Computed properties of Be5S4Se (I-4m2)

Be5S4Se was built from Zn5S4Se (I-4m2) by replacing Zn by Be.

Method
Structure relaxed by PBEsol in the program VASP. Also run on that structure: the hybrid HSE06 (VASP). Relaxed separately: the machine-learned potential PET-OMAD-S.

Computing times, on virtual CPUs of a shared server
Method | k-points | One run
PBEsol (VASP) | 7×7×7 | 88 s on 1 CPU
HSE06 (VASP) | 4×4×4 | 1.8 min on 16 CPUs
PET-OMAD-S | n/a | under 1 s on 1 CPU
One run is the wall time to compute the 10-atom cell from scratch, at fixed geometry with those k-points, plus any analysis of its bands, orbitals and charges, which differs between methods.

The formation energy's elemental references include the S8 molecule.

Properties
Property | Method and value
Band gap (eV) | PBEsol gives 2.65, HSE06 gives 3.75
Formation energy (eV/atom) | PBEsol gives −1.031, PET-OMAD-S gives −1.046
Volume per atom (Å³) | PBEsol gives 14.70, PET-OMAD-S gives 14.69
Bulk modulus (GPa) | PBEsol gives 93, PET-OMAD-S gives 89
Harmonic-mean hole mass (m_e) | PBEsol gives 0.46
Shear modulus (GPa) | PBEsol gives 63, PET-OMAD-S gives 60
Debye temperature from elasticity (K) | PBEsol gives 634, PET-OMAD-S gives 616

In PBEsol the gap is indirect; the valence edge is mainly S p and Se p; the conduction edge is mainly Be p and S s.

Stability
At 0 K, PBEsol finds no imaginary vibration at the zone centre.

Structure
The crystal is tetragonal (I-4m2). Its primitive cell in extended XYZ format, in Å:
10
Lattice="0 -3.4659 0 -3.4659 0 0 1.7329 -1.7329 -12.2385" pbc="T T T"
S -1.733 -3.466 -8.645
S 0 -1.733 -11.041
S 0 -1.733 -1.197
S -1.733 -3.466 -3.594
Be -1.733 -1.733 -4.785
Be 0 -3.466 -7.454
Be -1.733 -1.733 -9.844
Be -1.733 -1.733 0
Be 0 -3.466 -2.394
Se 0 -1.733 -6.119